Relaxed structures: SiGe

Shear strain was applied to SiGe between [010] and [100]. The strain is the decrease of the right angle between them, in hundredths of a radian. Indices refer to the conventional cell of the ordered crystal (Pmma). On the cubic axes of the simpler crystal in which Si and Ge aren't told apart, [010] is of the type <110> and [100] is of the type <110>. Only the atoms relaxed in the strained cells.

SiGe (Pmma), +1.8% shear strain between [010] and [100], relaxed in PBE (ABINIT):
{"group": "P2/c", "cell": {"a": 3.967, "b": 5.597, "c": 3.961, "beta": 91.03}, "sites": [["Ge", "2e", 0, 0.3685, 0.75], ["Si", "2f", 0.5, 0.119, 0.75]]}

SiGe (Pmma), +3.6% shear strain between [010] and [100], relaxed in PBE (ABINIT):
{"group": "P2/c", "cell": {"a": 3.967, "b": 5.597, "c": 3.961, "beta": 92.06}, "sites": [["Ge", "2e", 0, 0.3685, 0.75], ["Si", "2f", 0.5, 0.119, 0.75]]}

SiGe (Pmma), +5.4% shear strain between [010] and [100], relaxed in PBE (ABINIT):
{"group": "P2/c", "cell": {"a": 3.968, "b": 5.597, "c": 3.962, "beta": 93.09}, "sites": [["Ge", "2e", 0, 0.3685, 0.75], ["Si", "2f", 0.5, 0.119, 0.75]]}
